Relaxed structures from a DFT study of interstitial As in GeTe (R3m)

They can include metastable forms and reference structures, such as a clean host or a free molecule. Learned potentials proposed many of the starting structures, and made any amorphous part.

A periodic cell (AsGe25Te25, charge +1, atomic moments summing to 1.3 μB), relaxed in r2SCAN+rVV10:
51
Lattice="0 0 -10.8076 10.4285 6.0209 -3.6025 0 -12.0418 -3.6025" pbc="T T T"
Te 10.356 -3.694 -16.596
As 7.24 -6.489 -15.787
Ge 8.539 -4.639 -14.534
Ge 10.393 -1.277 -14.464
Ge 4.141 -4.838 -14.396
Ge 6.161 -8.358 -14.331
Te 9.142 4.348 -13.196
Te 2.062 -6.029 -12.969
Te 10.394 -5.998 -12.966
Te 6.255 1.315 -12.992
Te 4.179 -2.361 -12.94
Te 8.3 -2.281 -12.883
Te 4.05 -9.645 -12.827
Te 6.134 -6.037 -12.692
Ge 2.094 -10.781 -10.912
Ge 4.218 -7.187 -10.925
Ge 8.326 -7.208 -10.883
Ge 2.069 -3.636 -10.92
Ge 4.211 0.029 -10.886
Ge 8.3 -0.021 -10.888
Ge 6.208 -3.605 -10.81
Te 2.183 -1.148 -9.479
Te 0.035 -4.932 -9.43
Te 6.25 -1.161 -9.354
Te 10.386 -1.189 -9.357
Te 8.34 2.46 -9.359
Te 2.02 -8.463 -9.293
Te 6.261 -8.419 -9.317
Te 4.113 -4.766 -9.342
Te 8.321 -4.822 -9.319
Ge 4.154 -9.561 -7.381
Ge 0.021 -9.621 -7.332
Ge 1.979 -6.02 -7.27
Ge 4.098 -2.354 -7.312
Ge 8.263 -2.449 -7.34
Ge 6.198 1.235 -7.276
Ge 10.398 1.151 -7.325
Ge 6.127 -5.885 -7.227
Ge 0.042 -2.457 -7.117
Te 2.125 -10.798 -5.815
Te 4.025 -7.197 -5.795
Te 6.143 -3.421 -5.799
Te 8.341 -0.05 -5.84
Te 4.157 0.066 -5.771
Te 2.179 -3.645 -5.687
Ge 8.3 2.149 -3.834
Ge 2.052 -8.441 -3.659
Ge 2.102 -1.199 -3.689
Ge 6.204 -1.142 -3.644
Te 0.038 -2.407 -2.234
Ge 0.204 0.065 -0.357

A periodic cell (AsGe25Te25, atomic moments summing to 0.6 μB), relaxed in r2SCAN+rVV10:
51
Lattice="0 0 -10.8076 10.4285 6.0209 -3.6025 0 -12.0418 -3.6025" pbc="T T T"
Ge 8.366 -5.124 -14.636
Ge 6.251 -8.413 -14.387
Te 8.36 -2.405 -13.975
Te 0.099 -9.61 -13.003
Te 2.219 -5.943 -12.979
Te 8.351 4.725 -12.998
Te 4.23 -9.588 -12.874
Te 6.346 -5.962 -12.926
Te 4.27 -2.368 -12.931
Te 6.337 1.162 -12.894
As 8.301 -2.425 -11.534
Ge 0.241 -7.083 -11.14
Ge 1.992 -10.783 -10.87
Ge 4.125 -7.28 -10.77
Ge 2.014 -3.625 -10.77
Ge 6.184 -3.644 -10.81
Ge 4.114 -0.004 -10.819
Ge 10.396 3.608 -10.793
Ge 10.366 -3.631 -10.694
Ge 8.275 -0.02 -10.709
Te 0.012 -11.962 -9.295
Te 2.064 -8.412 -9.289
Te 0.006 -4.86 -9.288
Te 2.086 -1.195 -9.315
Te 8.319 -4.858 -9.165
Te 6.209 -1.201 -9.167
Te 8.403 2.537 -9.188
Te 4.066 -4.877 -9.129
Ge 6.184 -6.051 -7.309
Ge 4.111 -2.455 -7.309
Ge 8.371 -2.391 -7.306
Ge 6.181 1.204 -7.275
Ge 2.135 -5.995 -7.214
Ge 8.311 4.779 -7.215
Te 6.221 -3.637 -5.825
Te 4.097 0.05 -5.797
Te 8.419 0.069 -5.792
Te 4.212 -7.24 -5.655
Te 2.1 -3.576 -5.655
Te 6.271 3.605 -5.714
Te 0.097 -7.171 -5.54
Ge 4.255 -4.768 -3.752
Ge 6.007 -1.04 -3.829
Ge 2.129 -8.372 -3.715
Ge 0.067 -4.796 -3.706
Ge 8.345 2.294 -3.662
Ge 10.388 5.961 -3.67
Ge 2.095 -1.214 -3.583
Ge 4.135 2.381 -3.59
Te 0.076 -2.385 -2.069
Te 2.233 1.189 -1.984

A periodic cell (AsGe25Te25, atomic moments summing to 0.7 μB), relaxed in r2SCAN+rVV10:
51
Lattice="0 0 -10.8076 10.4285 6.0209 -3.6025 0 -12.0418 -3.6025" pbc="T T T"
Te 8.322 -7.204 -16.566
Ge 6.189 -8.467 -14.535
Ge 8.321 -4.888 -14.532
Te 8.413 -2.369 -13.077
Te 4.099 -9.43 -12.973
Te 6.281 -6.066 -13.044
Te 10.421 -6.017 -12.957
Te 2.073 -5.917 -12.968
Te 6.262 1.219 -12.957
Te 0.123 -9.632 -12.881
Te 4.19 -2.364 -12.926
Ge 8.584 0.117 -11.243
Ge 6.228 -3.836 -11.055
Ge 0.009 -7.211 -10.981
Ge 2.089 -3.546 -11.043
Ge 2.018 -10.851 -10.854
Ge 10.328 3.561 -10.854
Ge 4.132 -7.168 -10.85
Ge 4.023 0.093 -10.775
Te 7.164 -1.629 -9.665
Te 8.376 -4.918 -9.468
Te 0.066 -4.734 -9.465
Te 4.212 -4.648 -9.358
Te 1.93 -1.161 -9.414
Te 8.27 2.342 -9.41
Te 2.108 -8.353 -9.349
Te 6.221 -8.255 -9.276
As 5.18 -0.597 -8.656
Ge 0.004 -9.658 -7.342
Ge 4.106 -9.62 -7.252
Ge 2.156 -5.969 -7.315
Ge 6.223 -6.04 -7.339
Ge 10.32 -6.047 -7.295
Ge 8.264 4.749 -7.313
Ge 4.093 -2.393 -7.171
Ge 8.37 -2.509 -7.143
Ge 6.175 1.196 -7.11
Te 0.136 -7.109 -5.894
Te 2.04 -10.743 -5.752
Te 4.188 -7.142 -5.772
Te 6.244 -3.555 -5.714
Te 8.326 -0.012 -5.744
Te 10.404 3.619 -5.723
Te 1.986 -3.601 -5.581
Te 4.101 0.045 -5.531
Ge 0.001 -4.794 -3.757
Ge 2.037 -8.395 -3.719
Ge 4.101 -4.754 -3.711
Ge 2.052 -1.225 -3.66
Ge 6.253 -1.202 -3.723
Ge 8.323 2.382 -3.733

A periodic cell (AsGe25Te25, charge -1), relaxed in r2SCAN+rVV10:
51
Lattice="0 0 -10.8076 10.4285 6.0209 -3.6025 0 -12.0418 -3.6025" pbc="T T T"
Ge 8.38 -4.892 -14.515
Ge 2.177 -8.415 -14.391
Te 6.22 -6.046 -12.953
Te 8.372 -2.382 -12.976
Te 4.109 -2.336 -12.955
Te 6.292 1.227 -12.95
Te 2.09 -6.008 -12.818
Te 0.123 -9.588 -12.691
Te 8.228 4.723 -12.658
Ge 6.058 -3.487 -11.052
Ge 4.294 -7.264 -10.959
Ge 6.288 3.587 -10.951
Ge 0.075 -7.283 -10.937
Ge 8.371 -0.125 -10.88
Ge 2.134 -3.674 -10.766
Ge 4.219 -0.074 -10.762
Te 8.369 -4.795 -10.247
Te 2.21 -8.366 -9.354
Te 8.363 2.283 -9.373
Te 4.275 -4.785 -9.297
Te 6.341 -1.231 -9.286
Te 0.081 -4.805 -9.241
Te 2.219 -1.229 -9.184
Te 4.193 2.39 -9.187
As 8.463 -5.094 -7.75
Ge 0.237 -9.543 -7.589
Ge 8.45 4.608 -7.509
Ge 0.016 -2.529 -7.272
Ge 4.132 -2.5 -7.254
Ge 2.195 1.24 -7.307
Ge 2.037 -6.096 -7.172
Ge 10.392 1.097 -7.223
Ge 6.315 1.212 -7.213
Ge 6.24 -6.168 -7.099
Ge 8.334 -2.677 -7.037
Te 2.156 -10.762 -5.802
Te 0.084 0.001 -5.758
Te 0.008 -7.264 -5.684
Te 2.107 -3.623 -5.707
Te 4.255 0.059 -5.654
Te 6.386 3.683 -5.692
Te 8.409 0.122 -5.593
Te 4.066 -7.288 -5.469
Te 6.177 -3.637 -5.517
Ge 4.144 -4.919 -3.667
Ge 6.203 -1.252 -3.671
Ge 2.083 -1.166 -3.724
Ge 8.364 2.326 -3.663
Ge 4.293 2.417 -3.749
Te 0.048 -2.308 -2.123
Ge 0.38 0.011 -0.347

A periodic cell (AsGe25Te25, charge -1), relaxed in r2SCAN+rVV10:
51
Lattice="0 0 -10.8076 10.4285 6.0209 -3.6025 0 -12.0418 -3.6025" pbc="T T T"
Te 8.168 -7.168 -16.704
Ge 6.219 -8.323 -14.503
Ge 8.281 -4.81 -14.547
Ge 10.359 -1.291 -14.494
Te 10.353 1.094 -13.096
Te 0.089 -9.739 -12.959
Te 4.266 -9.452 -12.994
Te 2.052 -6.042 -13.013
Te 6.241 -5.934 -12.989
Te 6.33 1.293 -13.02
Te 8.364 -2.402 -12.929
Te 4.125 -2.342 -12.927
Ge 4.397 0.164 -11.192
Ge 1.896 -3.649 -10.993
Ge 8.229 -7.282 -10.945
Ge 4.072 -7.122 -10.924
Ge 10.311 -3.618 -10.916
Ge 6.181 -3.538 -10.887
Ge 8.381 -0.02 -10.905
Ge 10.273 3.572 -10.869
Ge 2.01 -10.766 -10.747
As 0.922 -1.818 -9.529
Te 8.264 -4.763 -9.407
Te 4.078 -4.622 -9.364
Te 6.431 -1.141 -9.388
Te 10.421 6.009 -9.353
Te 6.207 -8.38 -9.335
Te 2.135 -8.262 -9.279
Te 8.205 2.373 -9.168
Te 3.033 -0.633 -8.996
Ge 10.265 -6.081 -7.39
Ge 2.025 -6.019 -7.344
Ge 6.103 -5.972 -7.3
Ge 8.354 -2.476 -7.31
Ge 6.272 1.249 -7.297
Ge 10.286 1.207 -7.344
Ge 4.16 -2.468 -7.145
Te 10.35 3.611 -5.862
Te 0.028 -7.216 -5.787
Te 2.029 -3.553 -5.751
Te 4.15 -7.147 -5.726
Te 6.396 -3.588 -5.671
Te 8.322 0.001 -5.727
Te 4.186 0.049 -5.536
Ge 8.283 2.421 -3.917
Ge 2.089 -1.158 -3.781
Ge 2.076 -8.461 -3.686
Ge 4.068 -4.853 -3.718
Ge 6.154 -1.153 -3.703
Ge 4.126 2.354 -3.707
Te 2.082 1.196 -2.117

A periodic cell (AsGe25Te25, charge -2, atomic moments summing to 0.5 μB), relaxed in r2SCAN+rVV10:
51
Lattice="0 0 -10.8076 10.4285 6.0209 -3.6025 0 -12.0418 -3.6025" pbc="T T T"
Te 10.355 -3.492 -16.549
Te 8.39 -7.165 -16.429
Ge 10.383 -1.222 -14.589
Ge 8.351 -4.792 -14.485
Ge 6.166 -1.311 -14.363
Te 4.285 -9.534 -12.985
Te 2.109 -5.979 -12.856
Te 6.36 -5.977 -12.816
Te 8.516 -2.401 -12.759
Te 4.198 -2.454 -12.714
Te 6.394 1.3 -12.726
Ge 1.879 -10.65 -11.05
Ge 6.256 -3.717 -10.975
Ge 1.972 -3.614 -10.957
Ge 10.375 -3.626 -10.99
Ge 4.182 0.022 -10.991
Ge 8.362 0.071 -10.979
Ge 6.315 3.619 -10.979
Ge 4.187 -7.273 -10.944
Ge 8.256 -7.195 -10.861
Te 2.087 -1.187 -9.398
Te 6.391 -1.132 -9.383
Te 8.512 2.52 -9.362
Te 4.226 -4.919 -9.35
Te 8.376 -4.796 -9.252
Te 2.166 -8.413 -9.237
Te 0.066 -4.784 -9.225
Ge 6.448 1.332 -7.68
Ge 0.037 -2.367 -7.489
Ge 6.206 -6.021 -7.392
Ge 4.222 -2.662 -7.444
Ge 2.096 -6.007 -7.273
Ge 8.295 -2.349 -7.333
Ge 10.398 1.138 -7.264
Ge 4.017 -9.626 -7.169
Te 4.198 0.028 -6.725
Te 2.227 -3.508 -5.666
Te 0.151 0.086 -5.667
Te 8.364 0.055 -5.685
Te 6.3 3.625 -5.682
Te 0.083 -7.141 -5.617
Te 6.299 -3.528 -5.632
Te 2.047 -10.77 -5.509
Te 4.249 -7.055 -5.547
Te 10.386 3.602 -5.472
As 4.143 0.004 -4.273
Ge 1.992 -8.347 -3.772
Ge 4.114 -4.834 -3.778
Ge 10.355 5.956 -3.754
Ge 2.001 -1.233 -3.664
Ge 8.396 2.452 -3.68

A periodic cell (AsGe25Te25, charge -5), relaxed in r2SCAN+rVV10:
51
Lattice="0 0 -10.8076 10.4285 6.0209 -3.6025 0 -12.0418 -3.6025" pbc="T T T"
Ge 6.379 -8.357 -14.845
Ge 8.307 -4.835 -14.555
Ge 10.273 -1.213 -14.623
Te 4.416 -9.49 -13.35
Te 6.365 -6.005 -12.891
Te 8.51 4.909 -12.861
Te 0.123 -9.525 -12.826
Te 2.051 -6.003 -12.803
Te 6.367 1.203 -12.85
Te 4.267 -2.471 -12.706
Te 8.377 -2.466 -12.674
Ge 4.123 -7.386 -11.147
Ge 4.189 -0.045 -11.089
Ge 1.739 -11.034 -11.011
Ge 6.229 -3.674 -10.987
Ge 2.132 -3.642 -10.995
Ge 8.248 0.037 -11.04
Ge 10.402 3.587 -10.951
Ge 10.364 -3.544 -10.927
Te 8.414 2.494 -9.296
Te 4.199 -4.867 -9.162
Te 6.253 -1.244 -9.194
Te 2.239 -1.147 -9.218
Te 8.382 -4.792 -9.1
Te 0.041 -4.718 -9.114
Te 10.42 -1.098 -9.106
Te 1.78 -8.136 -8.931
Ge 6.102 1.249 -7.56
Ge 6.294 -6.015 -7.388
Ge 4.086 -2.544 -7.421
Ge 8.333 -2.356 -7.39
Ge 10.357 1.203 -7.384
Ge 2.03 -5.92 -7.348
Ge 8.448 4.874 -7.293
As 3.838 2.205 -6.873
Te 4.227 -7.131 -5.648
Te 8.312 0.05 -5.561
Te 2.056 -3.56 -5.466
Te 6.366 -3.63 -5.512
Te 6.42 3.704 -5.431
Te 4.278 -0.417 -5.324
Te 0.003 -0.004 -5.297
Ge 4.005 2.3 -4.306
Ge 2.049 -8.387 -3.883
Ge 4.156 -4.922 -3.83
Ge 8.37 2.426 -3.784
Ge 2.119 -1.298 -3.718
Ge 6.318 -1.308 -3.743
Te 2.131 1.228 -1.952
Te 0.045 -2.393 -1.893
Ge 0.062 0.034 -0.256

A periodic cell (AsGe25Te25, atomic moments summing to 0.7 μB), relaxed in r2SCAN+rVV10:
51
Lattice="0 0 -10.8076 10.4285 6.0209 -3.6025 0 -12.0418 -3.6025" pbc="T T T"
Te 10.363 -3.683 -16.614
As 7.248 -6.506 -15.742
Ge 8.569 -4.649 -14.554
Ge 10.378 -1.262 -14.466
Ge 6.173 -8.368 -14.296
Te 9.145 4.4 -13.251
Te 2.064 -6.037 -12.958
Te 6.262 1.328 -12.964
Te 4.172 -2.361 -12.946
Te 8.289 -2.272 -12.879
Te 4.072 -9.653 -12.8
Te 6.133 -6.034 -12.68
Ge 2.089 -10.795 -10.905
Ge 4.192 -7.19 -10.916
Ge 8.318 -7.215 -10.9
Ge 2.08 -3.626 -10.913
Ge 4.215 0.034 -10.889
Ge 8.3 -0.027 -10.905
Ge 6.196 -3.608 -10.815
Te 2.18 -1.124 -9.483
Te 0.017 -4.922 -9.428
Te 6.246 -1.163 -9.358
Te 10.384 -1.211 -9.355
Te 10.401 6.003 -9.373
Te 2.03 -8.451 -9.289
Te 6.255 -8.414 -9.317
Te 4.102 -4.757 -9.338
Te 8.321 -4.825 -9.338
Te 8.334 2.439 -9.328
Ge 4.152 -9.562 -7.403
Ge 0.008 -9.645 -7.35
Ge 1.972 -6.051 -7.274
Ge 4.1 -2.353 -7.313
Ge 8.267 -2.428 -7.331
Ge 10.413 1.148 -7.324
Ge 6.204 1.261 -7.27
Ge 0.032 -2.518 -7.172
Ge 6.138 -5.89 -7.107
Te 2.127 -10.793 -5.848
Te 3.994 -7.225 -5.772
Te 6.156 -3.396 -5.781
Te 8.363 -0.057 -5.824
Te 4.146 0.075 -5.757
Te 2.184 -3.646 -5.672
Ge 8.283 2.183 -3.843
Ge 2.079 -8.438 -3.687
Ge 2.1 -1.206 -3.74
Ge 4.12 -4.841 -3.597
Ge 6.211 -1.132 -3.627
Te 0.041 -2.403 -2.252
Ge 0.216 0.098 -0.396

A periodic cell (AsGe50Te50, charge -3), relaxed in r2SCAN+rVV10:
101
Lattice="10.4285 -6.0209 -7.205 0 12.0418 -7.205 10.4285 6.0209 7.205" pbc="T T T"
Ge 12.503 7.116 -10.825
Ge 10.516 3.43 -10.707
Ge 8.342 7.248 -10.59
Te 16.616 9.706 -9.534
Te 10.438 -1.138 -9.351
Te 12.495 9.707 -9.354
Te 14.633 6.051 -9.332
Te 4.178 9.716 -9.338
Te 8.343 2.405 -9.217
Te 12.69 2.403 -9.182
Te 6.169 6.065 -9.201
Te 10.535 6.058 -9.204
Te 8.354 9.88 -9.215
Ge 10.345 1.15 -7.284
Ge 6.2 8.328 -7.252
Ge 14.62 8.399 -7.285
Ge 12.435 -2.508 -7.221
Ge 8.309 4.713 -7.238
Ge 12.529 4.725 -7.231
Ge 10.457 8.306 -7.22
Ge 4.091 11.926 -7.231
Ge 8.344 11.98 -7.21
As 18.739 10.841 -7.1
Te 8.341 7.24 -5.777
Te 16.75 7.373 -5.804
Te 10.487 10.882 -5.75
Te 14.715 10.896 -5.767
Te 10.396 -3.653 -5.732
Te 8.342 0.042 -5.73
Te 12.493 0.065 -5.742
Te 6.263 3.652 -5.697
Te 10.438 3.67 -5.742
Te 14.669 3.679 -5.716
Te 4.158 7.279 -5.714
Te 12.572 7.279 -5.744
Te 2.058 10.852 -5.668
Te 6.227 10.884 -5.744
Te 18.789 10.847 -4.627
Ge 14.486 -1.238 -3.762
Ge 8.32 2.334 -3.674
Ge 4.183 2.356 -3.672
Ge 12.443 2.352 -3.709
Ge 16.679 2.357 -3.735
Ge 8.317 9.526 -3.66
Ge 16.544 9.532 -3.656
Ge 4.138 9.565 -3.696
Ge 6.226 13.104 -3.712
Ge 10.457 13.104 -3.737
Ge 6.27 -1.244 -3.587
Ge 10.383 -1.249 -3.646
Ge 2.109 5.975 -3.586
Ge 6.233 5.996 -3.623
Ge 10.42 5.978 -3.633
Ge 14.606 5.98 -3.59
Ge 18.767 5.968 -3.631
Ge 12.522 9.555 -3.607
Ge 14.605 13.188 -3.618
Te 8.358 11.976 -2.29
Te 10.529 15.71 -2.281
Te 2.114 1.294 -2.188
Te 14.568 1.313 -2.246
Te 18.851 1.304 -2.228
Te 12.525 4.881 -2.153
Te 6.262 1.283 -2.147
Te 10.45 1.272 -2.117
Te 4.192 4.861 -2.126
Te 8.351 4.887 -2.126
Te 16.709 4.873 -2.137
Te 6.303 8.48 -2.084
Te 10.437 8.494 -2.144
Te 12.532 12.09 -2.145
Te 14.506 8.434 -1.963
Ge 16.534 -0.021 -0.371
Ge 8.349 14.338 -0.306
Ge 12.506 -0.085 -0.101
Ge 8.31 7.184 -0.097
Ge 12.559 7.191 -0.058
Ge 6.261 10.797 -0.068
Ge 14.612 10.754 -0.056
Ge 14.645 3.524 -0.027
Ge 18.789 3.508 -0.044
Ge 6.246 3.574 -0.003
Ge 10.429 3.583 -0.036
Ge 4.136 7.18 -0.028
Ge 16.681 7.169 -0.046
Ge 10.425 10.816 -0.004
Ge 12.501 14.434 -0.047
Te 16.743 2.379 1.434
Te 10.394 13.392 1.414
Te 4.142 2.469 1.454
Te 8.37 2.515 1.48
Te 12.549 2.472 1.454
Te 6.315 6.086 1.492
Te 10.452 6.098 1.486
Te 14.615 6.069 1.466
Te 8.373 9.721 1.483
Te 12.508 9.716 1.482
Ge 8.344 4.803 3.419
Ge 12.55 4.794 3.41
Ge 10.47 8.393 3.416
Ge 10.521 5.928 6.775

A periodic cell (AsGe50Te50, charge -1), relaxed in r2SCAN+rVV10:
101
Lattice="10.4285 -6.0209 -7.205 0 12.0418 -7.205 10.4285 6.0209 7.205" pbc="T T T"
Ge 12.508 7.181 -10.773
Ge 10.56 3.459 -10.72
Ge 8.36 7.269 -10.565
Te 16.612 9.702 -9.489
Te 10.432 -1.126 -9.326
Te 14.608 6.084 -9.336
Te 4.199 9.718 -9.318
Te 12.493 9.718 -9.327
Te 8.356 2.407 -9.215
Te 6.178 6.062 -9.183
Te 10.524 6.069 -9.179
Te 8.348 9.897 -9.177
Te 12.657 2.41 -9.132
Ge 12.459 -2.476 -7.181
Ge 10.416 1.145 -7.204
Ge 14.563 1.184 -7.206
Ge 8.354 4.73 -7.193
Ge 12.517 4.756 -7.207
Ge 6.238 8.331 -7.191
Ge 10.468 8.324 -7.198
Ge 14.639 8.409 -7.244
Ge 4.128 11.961 -7.188
Ge 8.348 11.994 -7.178
Ge 12.562 11.97 -7.178
As 18.756 10.863 -7.075
Te 16.752 7.377 -5.798
Te 1.961 10.902 -5.772
Te 14.712 10.905 -5.759
Te 10.372 -3.63 -5.743
Te 8.344 0.049 -5.722
Te 12.502 0.061 -5.706
Te 6.245 3.669 -5.718
Te 10.444 3.668 -5.714
Te 14.626 3.703 -5.698
Te 8.343 7.241 -5.749
Te 4.132 7.297 -5.719
Te 12.556 7.292 -5.724
Te 6.217 10.884 -5.727
Te 10.464 10.888 -5.727
Te 18.827 10.876 -4.605
Ge 14.525 -1.225 -3.705
Ge 4.21 2.389 -3.662
Ge 12.488 2.389 -3.661
Ge 16.639 2.393 -3.698
Ge 8.348 9.555 -3.652
Ge 6.234 13.136 -3.687
Ge 10.461 13.123 -3.692
Ge 6.306 -1.224 -3.563
Ge 10.401 -1.23 -3.575
Ge 8.348 2.359 -3.599
Ge 2.108 5.994 -3.567
Ge 6.254 5.976 -3.595
Ge 10.445 5.983 -3.591
Ge 14.604 6 -3.569
Ge 18.785 5.978 -3.585
Ge 4.186 9.554 -3.56
Ge 12.521 9.56 -3.56
Ge 14.631 13.195 -3.566
Ge 16.635 9.519 -3.518
Te 8.34 11.991 -2.253
Te 10.512 15.72 -2.283
Te 2.119 1.313 -2.19
Te 14.564 1.308 -2.193
Te 18.771 1.346 -2.238
Te 6.248 1.293 -2.121
Te 10.436 1.294 -2.125
Te 4.165 4.881 -2.116
Te 8.342 4.892 -2.111
Te 12.526 4.888 -2.119
Te 16.685 4.892 -2.124
Te 6.274 8.489 -2.123
Te 10.415 8.494 -2.122
Te 12.514 12.103 -2.133
Te 14.489 8.448 -1.954
Ge 16.565 0.008 -0.339
Ge 8.348 14.359 -0.303
Ge 14.666 3.55 0.026
Ge 18.781 3.539 -0.017
Ge 6.247 3.586 0.039
Ge 10.455 3.587 0.039
Ge 8.359 7.176 0.036
Ge 12.579 7.208 -0.012
Ge 16.713 7.166 -0.007
Ge 6.27 10.834 0.004
Ge 10.437 10.833 0.009
Ge 14.616 10.781 -0.009
Ge 12.493 14.429 -0.03
Te 10.364 13.403 1.413
Te 16.74 2.388 1.462
Te 4.131 2.478 1.49
Te 8.344 2.527 1.505
Te 12.557 2.48 1.495
Te 6.264 6.101 1.517
Te 10.438 6.106 1.512
Te 14.617 6.086 1.499
Te 8.346 9.739 1.477
Te 12.495 9.723 1.508
Ge 8.35 4.801 3.482
Ge 12.612 4.797 3.511
Ge 10.484 8.415 3.508
Ge 10.537 6.007 6.841

A periodic cell (AsGe50Te50, charge +1), relaxed in r2SCAN+rVV10:
101
Lattice="10.4285 -6.0209 -7.205 0 12.0418 -7.205 10.4285 6.0209 7.205" pbc="T T T"
Ge 12.549 7.212 -10.852
Ge 10.408 3.609 -10.796
Ge 8.335 7.145 -10.784
Te 10.396 -1.146 -9.368
Te 12.5 2.506 -9.364
Te 14.601 6.121 -9.359
Te 8.331 9.679 -9.354
Te 8.34 2.518 -9.319
Te 6.255 6.083 -9.294
Te 10.422 6.088 -9.329
Te 4.18 9.682 -9.331
Te 12.508 9.654 -9.309
Te 16.675 9.688 -9.342
Ge 10.45 1.12 -7.281
Ge 12.574 4.791 -7.326
Ge 14.682 8.437 -7.291
Ge 14.58 1.19 -7.177
Ge 4.213 4.767 -7.169
Ge 8.371 4.794 -7.238
Ge 16.698 4.852 -7.199
Ge 6.264 8.379 -7.199
Ge 10.437 8.396 -7.234
Ge 4.148 11.996 -7.216
Ge 8.344 11.981 -7.225
Ge 12.532 11.979 -7.177
Ge 16.683 11.989 -7.202
Te 8.355 -0.044 -5.858
Te 10.393 -3.623 -5.776
Te 12.499 0.047 -5.764
Te 10.51 3.703 -5.845
Te 14.609 3.718 -5.764
Te 12.58 7.331 -5.829
Te 16.717 7.347 -5.767
Te 2.064 10.898 -5.772
Te 6.256 10.915 -5.758
Te 6.314 3.684 -5.69
Te 4.152 7.318 -5.746
Te 8.357 7.285 -5.711
Te 10.425 10.9 -5.736
Te 14.625 10.888 -5.73
Te 18.765 10.899 -5.747
Ge 10.724 6.104 -3.944
Ge 8.356 2.02 -3.751
Ge 12.568 2.307 -3.684
Ge 1.985 5.995 -3.683
Ge 4.108 9.68 -3.665
Ge 6.249 -1.26 -3.603
Ge 10.456 -1.345 -3.624
Ge 14.591 -1.274 -3.606
Ge 4.166 2.409 -3.635
Ge 16.672 2.357 -3.59
Ge 14.711 6.04 -3.635
Ge 18.768 6.009 -3.611
Ge 6.109 6.158 -3.566
Ge 8.324 9.608 -3.629
Ge 12.484 9.591 -3.581
Ge 16.687 9.632 -3.575
Ge 6.259 13.21 -3.644
Ge 10.451 13.182 -3.604
Ge 14.578 13.188 -3.596
Te 9.266 4.336 -2.431
Te 12.651 4.932 -2.255
Te 10.507 1.086 -2.229
Te 18.772 1.237 -2.172
Te 2.09 1.269 -2.159
Te 4.01 4.937 -2.2
Te 6.155 8.651 -2.167
Te 10.439 15.703 -2.172
Te 6.261 1.331 -2.108
Te 14.593 1.255 -2.129
Te 16.714 4.916 -2.12
Te 10.384 8.444 -2.143
Te 14.602 8.523 -2.12
Te 8.338 12.12 -2.15
Te 12.519 12.091 -2.101
As 7.276 5.436 -1.449
Ge 18.749 3.457 -0.061
Ge 12.524 7.17 -0.07
Ge 2.058 3.502 -0.004
Ge 14.618 3.541 0.02
Ge 16.678 7.204 -0.021
Ge 10.412 10.805 -0.015
Ge 8.356 14.437 -0.043
Ge 12.504 14.404 -0.039
Ge 10.41 18 -0.034
Ge 10.515 3.47 0.087
Ge 6.237 3.562 0.074
Ge 8.271 7.246 0.138
Te 10.399 6.041 1.398
Te 14.587 6.094 1.441
Te 10.41 13.335 1.433
Te 8.354 2.474 1.481
Te 16.693 2.455 1.483
Te 12.494 9.696 1.45
Te 8.322 9.828 1.545
Te 4.044 2.417 1.559
Te 12.64 2.402 1.587
Te 6.175 6.119 1.63
Ge 8.336 4.729 3.56
Ge 12.541 4.75 3.584
Ge 10.433 8.35 3.567
